Relaxed structures: TaCuAl6

One point defect at a time was put into TaCuAl6: Al vacancy (next to 8 Al and 4 Ta); Al vacancy (next to 8 Al, 2 Cu and 2 Ta); O interstitial. The perfect cell has 32 atoms. Its lattice was held, and the atoms relaxed.

A neutral Al vacancy (next to 8 Al and 4 Ta) in TaCuAl6 (P4/mmm), 32-atom cell, relaxed in r2SCAN:
{"group": "I4/mmm", "cell": {"a": 7.765, "c": 16.158}, "sites": [["Al", "2a", 0, 0, 0], ["Al", "4c", 0, 0.5, 0], ["Al", "8f", 0.25, 0.25, 0.25], ["Al", "16n", 0, 0.2463, 0.3742], ["Al", "16n", 0, 0.2509, 0.1292], ["Cu", "4d", 0, 0.5, 0.25], ["Cu", "4e", 0, 0, 0.2495], ["Ta", "8h", 0.2469, 0.2469, 0]]}

A neutral Al vacancy (next to 8 Al and 4 Ta) in TaCuAl6 (P4/mmm), 32-atom cell, relaxed in PBEsol:
{"group": "I4/mmm", "cell": {"a": 7.76, "c": 16.184}, "sites": [["Al", "2a", 0, 0, 0], ["Al", "4c", 0, 0.5, 0], ["Al", "8f", 0.25, 0.25, 0.25], ["Al", "16n", 0, 0.2455, 0.3751], ["Al", "16n", 0, 0.2512, 0.129], ["Cu", "4d", 0, 0.5, 0.25], ["Cu", "4e", 0, 0, 0.2497], ["Ta", "8h", 0.2465, 0.2465, 0]]}

A neutral Al vacancy (next to 8 Al, 2 Cu and 2 Ta) in TaCuAl6 (P4/mmm), 32-atom cell, relaxed in r2SCAN:
{"group": "Imm2", "cell": {"a": 7.765, "b": 7.765, "c": 16.158}, "sites": [["Al", "2a", 0, 0, 0.1276], ["Al", "2a", 0, 0, 0.3702], ["Al", "2a", 0, 0, 0.636], ["Al", "2a", 0, 0, 0.868], ["Al", "2b", 0, 0.5, 0.1272], ["Al", "2b", 0, 0.5, 0.371], ["Al", "2b", 0, 0.5, 0.6274], ["Al", "4c", 0.2441, 0.5, 0.9984], ["Al", "4c", 0.2473, 0.5, 0.4986], ["Al", "4d", 0, 0.2522, 0.2495], ["Al", "4d", 0, 0.2746, 0.7566], ["Al", "8e", 0.2476, 0.2574, 0.871], ["Al", "8e", 0.2489, 0.2495, 0.6294], ["Cu", "4c", 0.2398, 0, 0.2459], ["Cu", "4c", 0.2488, 0.5, 0.2505], ["Ta", "4d", 0, 0.2453, 0.5004], ["Ta", "4d", 0, 0.2455, 0.9999]]}

A neutral Al vacancy (next to 8 Al, 2 Cu and 2 Ta) in TaCuAl6 (P4/mmm), 32-atom cell, relaxed in PBEsol:
{"group": "Imm2", "cell": {"a": 7.76, "b": 7.76, "c": 16.184}, "sites": [["Al", "2a", 0, 0, 0.1276], ["Al", "2a", 0, 0, 0.3704], ["Al", "2a", 0, 0, 0.6362], ["Al", "2a", 0, 0, 0.8678], ["Al", "2b", 0, 0.5, 0.1268], ["Al", "2b", 0, 0.5, 0.3716], ["Al", "2b", 0, 0.5, 0.6259], ["Al", "4c", 0.2426, 0.5, 0.998], ["Al", "4c", 0.2467, 0.5, 0.4982], ["Al", "4d", 0, 0.253, 0.2498], ["Al", "4d", 0, 0.2787, 0.7568], ["Al", "8e", 0.2463, 0.2585, 0.8714], ["Al", "8e", 0.2488, 0.2492, 0.6292], ["Cu", "4c", 0.2391, 0, 0.2459], ["Cu", "4c", 0.2489, 0.5, 0.2505], ["Ta", "4d", 0, 0.2437, 0.5005], ["Ta", "4d", 0, 0.2442, 0.0003]]}

A neutral O interstitial in TaCuAl6 (P4/mmm), 32-atom cell, relaxed in r2SCAN:
33
Lattice="7.7649 0 0 0 -7.7649 0 -3.8824 -3.8824 -8.0792" pbc="T T T"
Al 4.001 -9.689 -6.09
Al 3.909 -5.851 -6.051
Al 1.924 -4.001 -6.09
Al -1.914 -3.909 -6.051
Al -0.015 -9.7 -6.008
Al -1.928 -7.765 -6.01
Al 1.935 -7.75 -6.008
Al 0.001 -5.837 -6.01
O 2.89 -2.89 -5.048
Al 3.885 -7.709 -4.052
Cu 5.802 -5.802 -4.06
Al -0.056 -3.885 -4.052
Cu 5.774 -9.684 -4.033
Al -0.055 -7.71 -4.048
Cu 1.919 -5.774 -4.033
Al 3.944 -3.944 -4.007
Cu 1.697 -9.462 -3.882
Al 5.826 -7.775 -2.089
Al 1.952 -7.748 -2.097
Al 0.01 -5.826 -2.089
Al 3.901 -5.827 -2.078
Al 1.947 -3.893 -2.095
Al 5.827 -3.901 -2.078
Al -0.017 -1.952 -2.097
Al 3.893 -1.947 -2.095
Ta 0.06 -0.06 -0.062
Al 1.974 -5.845 -0.036
Al 5.849 -5.849 -0.018
Ta 0.027 -3.904 -0.013
Ta 3.908 -3.908 -0.002
Al 1.978 -1.978 -0.022
Al 5.845 -1.974 -0.036
Ta 3.904 -0.027 -0.013

A neutral O interstitial in TaCuAl6 (P4/mmm), 32-atom cell, relaxed in PBEsol:
33
Lattice="7.7603 0 0 0 -7.7603 0 -3.8802 -3.8802 -8.092" pbc="T T T"
Al 4 -9.684 -6.113
Al 3.906 -5.845 -6.061
Al 1.924 -4 -6.113
Al -1.915 -3.906 -6.061
Al -0.009 -9.696 -6.024
Al -1.925 -7.762 -6.023
Al 1.936 -7.752 -6.024
Al 0.002 -5.836 -6.023
O 2.869 -2.869 -5.05
Al -0.059 -7.701 -4.052
Al 3.879 -7.704 -4.061
Cu 5.795 -5.795 -4.064
Al -0.056 -3.879 -4.061
Cu 5.76 -9.674 -4.04
Cu 1.914 -5.76 -4.04
Al 3.944 -3.944 -4.017
Cu 1.69 -9.451 -3.884
Al 5.824 -7.773 -2.085
Al 1.953 -7.745 -2.095
Al 0.012 -5.824 -2.085
Al 3.902 -5.826 -2.074
Al 1.949 -3.891 -2.098
Al 5.826 -3.902 -2.074
Al -0.015 -1.953 -2.095
Al 3.891 -1.949 -2.098
Ta 0.065 -0.065 -0.059
Al 1.977 -5.843 -0.04
Al 5.849 -5.849 -0.012
Ta 0.034 -3.901 -0.011
Ta 3.905 -3.905 -0.003
Al 1.978 -1.978 -0.023
Al 5.843 -1.977 -0.04
Ta 3.901 -0.034 -0.011
